Relaxed structures: HfV8Mo3

In HfV8Mo3, one V atom in 24 (site 4 of 4) was replaced by Mn or Ta. All runs used one cell of 36 atoms, in which the atoms and the lattice relaxed.

HfV8Mo3 (P3m1), relaxed in r2SCAN+rVV10:
{"group": "P3m1", "cell": {"a": 4.999, "c": 8.034}, "sites": [["Hf", "1a", 0, 0, 0.0001], ["Mo", "1a", 0, 0, 0.62], ["Mo", "1c", "2/3", "1/3", 0.125], ["Mo", "1c", "2/3", "1/3", 0.502], ["V", "1b", "1/3", "2/3", 0.0631], ["V", "1b", "1/3", "2/3", 0.5618], ["V", "3d", 0.1643, 0.3286, 0.3186], ["V", "3d", 0.5025, 0.005, 0.8067]]}

HfV8Mo3 (P3m1), relaxed in HSE06:
{"group": "P3m1", "cell": {"a": 4.978, "c": 8.055}, "sites": [["Hf", "1a", 0, 0, 0.9994], ["Mo", "1a", 0, 0, 0.3802], ["Mo", "1c", "2/3", "1/3", 0.4979], ["Mo", "1c", "2/3", "1/3", 0.8741], ["V", "1b", "1/3", "2/3", 0.4387], ["V", "1b", "1/3", "2/3", 0.9379], ["V", "3d", 0.1649, 0.3299, 0.6805], ["V", "3d", 0.5016, 0.0031, 0.1941]]}

HfV8Mo3 (P3m1), relaxed in HISS:
{"group": "P3m1", "cell": {"a": 4.949, "c": 8.071}, "sites": [["Hf", "1a", 0, 0, 0.9992], ["Mo", "1a", 0, 0, 0.3799], ["Mo", "1b", "1/3", "2/3", 0.4987], ["Mo", "1b", "1/3", "2/3", 0.8726], ["V", "1c", "2/3", "1/3", 0.4389], ["V", "1c", "2/3", "1/3", 0.9385], ["V", "3d", 0.0018, 0.5009, 0.1945], ["V", "3d", 0.3307, 0.1654, 0.6801]]}

Mn substituting for V (site 4 of 4) in HfV8Mo3 (P3m1), 1 in 24, relaxed in r2SCAN:
36
Lattice="0.0042 -0.0024 8.0714 0.0094 8.6551 -0.0026 -7.4908 -4.3357 -0.0026" pbc="T T T"
V -7.458 -1.468 0.478
V -4.983 2.888 0.504
V -2.493 7.202 0.504
Mo -4.998 -2.888 1.013
Mo -2.485 1.444 0.996
Mo 0.007 5.76 0.996
V -6.228 -0.714 2.57
V -3.756 -0.709 2.572
V -4.983 1.415 2.565
V -0.006 1.426 2.572
V -6.255 3.602 2.569
V -3.719 3.614 2.571
V -1.251 3.609 2.568
V -2.49 5.744 2.571
V -1.217 7.938 2.565
Mo -5.002 -2.886 4.052
Mo -7.48 1.429 4.054
Mo -2.487 1.438 4.057
V -4.978 2.878 4.536
V -2.482 7.202 4.536
V -7.465 -1.464 4.562
Mo -4.981 -0.008 5
Mo -7.474 4.312 4.997
Mo -2.49 4.325 5.009
Mn -6.242 -2.17 6.521
V -3.818 -2.178 6.512
V -7.46 -0.006 6.504
V -2.5 0.011 6.51
V -1.234 2.139 6.507
V -6.25 2.154 6.508
V -3.716 2.157 6.509
V -5.013 4.39 6.509
V -1.226 6.47 6.509
Hf -7.482 -4.335 8.063
Hf -4.987 -0.013 8.063
Hf -2.485 4.322 8.06

Mn substituting for V (site 4 of 4) in HfV8Mo3 (P3m1), 1 in 24, relaxed in PBEsol:
36
Lattice="0.0037 -0.0021 7.9829 0.0041 8.6053 -0.0023 -7.4503 -4.3062 -0.0023" pbc="T T T"
V -7.423 -1.453 0.476
V -4.96 2.873 0.502
V -2.483 7.163 0.502
Mo -4.971 -2.869 1.001
Mo -2.474 1.437 0.987
Mo 0.003 5.728 0.987
V -6.197 -0.705 2.54
V -3.74 -0.703 2.542
V -4.962 1.407 2.536
V -0.007 1.418 2.542
V -6.227 3.588 2.54
V -3.702 3.596 2.541
V -1.249 3.59 2.538
V -2.481 5.712 2.541
V -1.215 7.897 2.536
Mo -4.975 -2.866 4.011
Mo -7.443 1.428 4.01
Mo -2.477 1.431 4.013
V -7.429 -1.449 4.512
V -4.955 2.864 4.488
V -2.473 7.163 4.488
Mo -4.959 -0.008 4.942
Mo -7.438 4.296 4.94
Mo -2.48 4.301 4.949
Mn -6.204 -2.157 6.45
V -3.794 -2.168 6.442
V -7.426 0.004 6.434
V -2.487 0.015 6.442
V -6.222 2.144 6.439
V -3.697 2.143 6.44
V -1.235 2.127 6.436
V -4.985 4.367 6.439
V -1.219 6.434 6.44
Hf -7.44 -4.302 7.973
Hf -4.964 -0.013 7.973
Hf -2.476 4.299 7.973

Mn substituting for V (site 4 of 4) in HfV8Mo3 (P3m1), 1 in 24, relaxed in r2SCAN+rVV10:
36
Lattice="0.0044 -0.0026 8.0496 0.0089 8.6316 -0.0028 -7.4707 -4.3235 -0.0028" pbc="T T T"
V -7.439 -1.463 0.477
V -4.97 2.88 0.503
V -2.486 7.183 0.503
Mo -4.985 -2.88 1.009
Mo -2.478 1.44 0.993
Mo 0.007 5.744 0.993
V -6.211 -0.711 2.561
V -3.747 -0.707 2.563
V -4.97 1.411 2.557
V -0.005 1.422 2.564
V -6.239 3.593 2.561
V -3.709 3.605 2.563
V -1.248 3.599 2.559
V -2.483 5.728 2.563
V -1.214 7.917 2.557
Mo -4.989 -2.878 4.041
Mo -7.46 1.426 4.042
Mo -2.481 1.434 4.045
V -7.446 -1.459 4.549
V -4.965 2.871 4.523
V -2.475 7.183 4.523
Mo -4.968 -0.008 4.987
Mo -7.455 4.302 4.985
Mo -2.484 4.313 4.996
Mn -6.224 -2.164 6.504
V -3.807 -2.173 6.495
V -7.44 -0.005 6.487
V -2.493 0.011 6.494
V -6.233 2.148 6.491
V -1.232 2.133 6.49
V -3.706 2.151 6.493
V -4.999 4.378 6.493
V -1.222 6.452 6.493
Hf -7.462 -4.323 8.041
Hf -4.974 -0.014 8.041
Hf -2.478 4.31 8.039

Mn substituting for V (site 4 of 4) in HfV8Mo3 (P3m1), 1 in 24, relaxed in HSE06:
36
Lattice="0.0065 -0.0038 8.0869 0.0243 8.596 -0.0041 -7.4322 -4.3191 -0.0041" pbc="T T T"
Hf -4.94 -0.006 -0.001
Hf 0.021 8.587 -0.001
V -7.387 -1.475 0.471
V -4.932 2.865 0.496
V -2.462 7.144 0.496
Mo -4.96 -2.876 1.027
Mo -2.459 1.431 1.006
Mo 0.017 5.719 1.006
V -6.175 -0.72 2.578
V -3.717 -0.711 2.581
V -4.933 1.404 2.569
V -0.003 1.417 2.582
V -6.189 3.56 2.577
V -3.683 3.581 2.577
V -1.229 3.58 2.573
V -2.457 5.704 2.577
V -1.197 7.875 2.569
Mo -4.961 -2.876 4.053
Mo -7.41 1.405 4.054
Mo -2.461 1.424 4.059
V -4.928 2.853 4.54
V -2.449 7.146 4.54
V -7.402 -1.467 4.565
Mo -4.93 -0.007 5.006
Mo -2.462 4.292 5.023
Mo 0.026 8.578 5.006
Mn -6.2 -2.16 6.533
V -3.793 -2.16 6.523
V -7.381 -0.034 6.511
V -2.476 -0.005 6.517
V -6.18 2.132 6.513
V -3.682 2.143 6.513
V -1.2 2.118 6.515
V -4.972 4.351 6.519
V -1.212 6.423 6.513
Hf -2.453 4.286 8.07

Mn substituting for V (site 4 of 4) in HfV8Mo3 (P3m1), 1 in 24, relaxed in HISS:
36
Lattice="0.0109 -0.0063 8.0714 0.0391 8.5719 -0.0068 -7.404 -4.3198 -0.0068" pbc="T T T"
Hf -4.911 -0.005 0.002
Hf 0.03 8.553 0.002
V -7.345 -1.489 0.464
V -4.899 2.851 0.487
V -2.438 7.115 0.487
Mo -4.944 -2.875 1.031
Mo -7.376 1.383 0.995
Mo -2.443 1.422 1.002
V -6.148 -0.728 2.576
V -3.696 -0.717 2.579
V -4.905 1.395 2.561
V -0.001 1.413 2.583
V -6.15 3.536 2.572
V -3.658 3.563 2.572
V -1.216 3.567 2.565
V -2.434 5.684 2.572
V -1.18 7.847 2.561
Mo -4.942 -2.876 4.049
Mo -7.37 1.389 4.04
Mo -2.446 1.414 4.047
V -4.896 2.839 4.529
V -2.426 7.118 4.529
V -7.371 -1.474 4.553
Mo -4.899 -0.006 4.987
Mo -2.442 4.275 5.009
Mo 0.037 8.543 4.987
Mn -6.175 -2.164 6.522
V -3.782 -2.157 6.512
V -7.329 -0.06 6.49
V -2.459 -0.015 6.501
V -6.14 2.115 6.494
V -3.656 2.133 6.491
V -1.17 2.103 6.497
V -4.946 4.331 6.505
V -1.194 6.397 6.491
Hf -2.427 4.266 8.047

Ta substituting for V (site 4 of 4) in HfV8Mo3 (P3m1), 1 in 24, relaxed in r2SCAN:
36
Lattice="0.0001 0 8.079 -0.0119 8.7093 0 -7.5484 -4.3444 0" pbc="T T T"
Hf -5.027 0.025 0.02
Hf -2.525 4.359 0.01
Hf -0.023 8.692 0.02
V -2.511 -1.445 0.513
V -5.041 2.904 0.513
V -0.036 2.922 0.542
Mo -2.526 1.454 1.021
Mo -5.033 5.807 1.032
Mo -0.01 5.812 1.021
V -6.277 -0.704 2.579
V -3.794 -0.71 2.575
V -1.247 -0.711 2.576
V -5.044 1.442 2.576
V -0.004 1.43 2.579
V -6.318 3.648 2.575
V -3.766 3.639 2.575
V -1.29 3.646 2.573
V -2.522 5.793 2.575
Mo -2.527 1.454 4.048
Mo -5.025 5.802 4.028
Mo -0.011 5.813 4.048
V -2.511 -1.445 4.53
V -5.041 2.904 4.53
V -0.042 2.925 4.505
Mo -5.031 0.024 4.994
Mo -2.521 4.356 5
Mo -0.024 8.696 4.994
Ta -6.25 -2.193 6.523
V -2.511 0.026 6.515
V -6.314 2.169 6.515
V -3.763 2.163 6.516
V -1.322 2.176 6.516
V -5.005 4.324 6.514
V -0.033 4.408 6.516
V -3.735 6.524 6.514
V -1.243 6.529 6.516

Ta substituting for V (site 4 of 4) in HfV8Mo3 (P3m1), 1 in 24, relaxed in PBEsol:
36
Lattice="0.0001 -0.0001 7.9925 -0.0121 8.6608 -0.0001 -7.5065 -4.3199 -0.0001" pbc="T T T"
Hf -4.999 0.025 0.018
Hf -2.511 4.335 0.009
Hf -0.023 8.643 0.018
V -2.496 -1.436 0.511
V -5.013 2.887 0.511
V -0.038 2.906 0.541
Mo -2.512 1.446 1.011
Mo -5.005 5.774 1.025
Mo -0.01 5.779 1.011
V -6.241 -0.699 2.549
V -3.774 -0.705 2.545
V -1.238 -0.707 2.545
V -5.015 1.433 2.545
V -0.005 1.421 2.549
V -6.285 3.628 2.545
V -3.744 3.62 2.545
V -1.286 3.627 2.543
V -2.509 5.76 2.545
Mo -2.513 1.446 4.003
Mo -4.998 5.77 3.983
Mo -0.011 5.78 4.003
V -2.497 -1.437 4.483
V -5.013 2.887 4.483
V -0.043 2.909 4.457
Mo -5.003 0.024 4.937
Mo -2.507 4.332 4.943
Mo -0.024 8.647 4.937
V -2.497 0.029 6.447
V -3.739 2.149 6.449
V -6.282 2.155 6.447
V -1.318 2.163 6.449
V -4.976 4.303 6.446
V -0.034 4.387 6.449
V -3.716 6.485 6.446
V -1.233 6.49 6.449
Ta -6.214 -2.182 6.457

Ta substituting for V (site 4 of 4) in HfV8Mo3 (P3m1), 1 in 24, relaxed in r2SCAN+rVV10:
36
Lattice="0 0 8.0565 -0.0115 8.6858 0 -7.5279 -4.3329 0" pbc="T T T"
Hf -5.013 0.025 0.02
Hf -2.518 4.347 0.01
Hf -0.023 8.669 0.02
V -2.504 -1.441 0.512
V -5.027 2.896 0.512
V -0.036 2.914 0.541
Mo -2.519 1.45 1.017
Mo -5.019 5.791 1.029
Mo -0.01 5.796 1.017
V -6.259 -0.702 2.571
V -3.784 -0.708 2.566
V -1.243 -0.709 2.567
V -5.03 1.437 2.567
V -0.004 1.426 2.571
V -6.301 3.638 2.566
V -3.755 3.629 2.567
V -1.287 3.636 2.565
V -2.515 5.777 2.567
Mo -2.52 1.45 4.036
Mo -5.011 5.786 4.018
Mo -0.01 5.797 4.036
V -2.505 -1.441 4.518
V -5.027 2.896 4.518
V -0.041 2.917 4.493
Mo -5.017 0.024 4.981
Mo -2.514 4.345 4.988
Mo -0.024 8.672 4.981
Ta -6.233 -2.188 6.506
V -2.504 0.026 6.498
V -6.297 2.162 6.498
V -3.753 2.157 6.499
V -1.318 2.17 6.498
V -4.992 4.313 6.496
V -0.033 4.396 6.498
V -3.726 6.506 6.496
V -1.239 6.511 6.499

Ta substituting for V (site 4 of 4) in HfV8Mo3 (P3m1), 1 in 24, relaxed in HSE06:
36
Lattice="0.0007 -0.0004 8.0744 -0.0146 8.6529 -0.0004 -7.5009 -4.3138 -0.0004" pbc="T T T"
Hf -4.996 0.028 0.026
Hf -2.512 4.332 0.014
Hf -0.027 8.635 0.026
V -2.497 -1.435 0.506
V -5.011 2.888 0.505
V -0.039 2.904 0.534
Mo -2.512 1.446 1.03
Mo -5.001 5.769 1.041
Mo -0.013 5.774 1.03
V -6.242 -0.701 2.584
V -3.767 -0.708 2.578
V -1.245 -0.707 2.58
V -5.016 1.44 2.58
V -0.004 1.426 2.584
V -6.276 3.624 2.577
V -3.746 3.612 2.579
V -1.278 3.619 2.578
V -2.506 5.76 2.579
Mo -2.513 1.445 4.044
Mo -4.992 5.764 4.022
Mo -0.013 5.776 4.044
V -2.495 -1.435 4.523
V -5.011 2.886 4.523
V -0.042 2.906 4.498
Mo -4.999 0.026 4.988
Mo -2.507 4.329 4.995
Mo -0.027 8.639 4.988
Ta -6.21 -2.177 6.514
V -2.494 0.019 6.508
V -6.269 2.159 6.508
V -3.749 2.153 6.508
V -1.314 2.165 6.504
V -4.975 4.282 6.502
V -0.037 4.378 6.504
V -3.7 6.49 6.502
V -1.244 6.492 6.508

Ta substituting for V (site 4 of 4) in HfV8Mo3 (P3m1), 1 in 24, relaxed in HISS:
36
Lattice="0.001 -0.0006 8.0688 -0.0179 8.6118 -0.0006 -7.467 -4.2904 -0.0006" pbc="T T T"
Hf -4.977 0.029 0.028
Hf -2.504 4.313 0.015
Hf -0.031 8.597 0.028
V -2.487 -1.427 0.502
V -4.992 2.878 0.501
V -0.043 2.892 0.53
Mo -2.501 1.442 1.041
Mo -4.982 5.744 1.049
Mo -0.016 5.746 1.041
V -6.216 -0.698 2.587
V -3.749 -0.703 2.578
V -1.245 -0.705 2.583
V -4.996 1.441 2.583
V -0.003 1.421 2.587
V -6.249 3.608 2.577
V -3.732 3.595 2.579
V -1.269 3.6 2.581
V -2.496 5.736 2.579
Mo -2.503 1.44 4.036
Mo -4.971 5.737 4.01
Mo -0.015 5.749 4.036
V -2.482 -1.426 4.517
V -4.99 2.873 4.516
V -0.041 2.891 4.491
Mo -4.978 0.026 4.984
Mo -2.497 4.309 4.988
Mo -0.029 8.599 4.984
Ta -6.182 -2.165 6.505
V -2.483 0.018 6.504
V -3.739 2.146 6.503
V -6.241 2.152 6.504
V -1.31 2.156 6.494
V -4.954 4.251 6.49
V -0.039 4.357 6.494
V -3.675 6.465 6.49
V -1.245 6.466 6.503
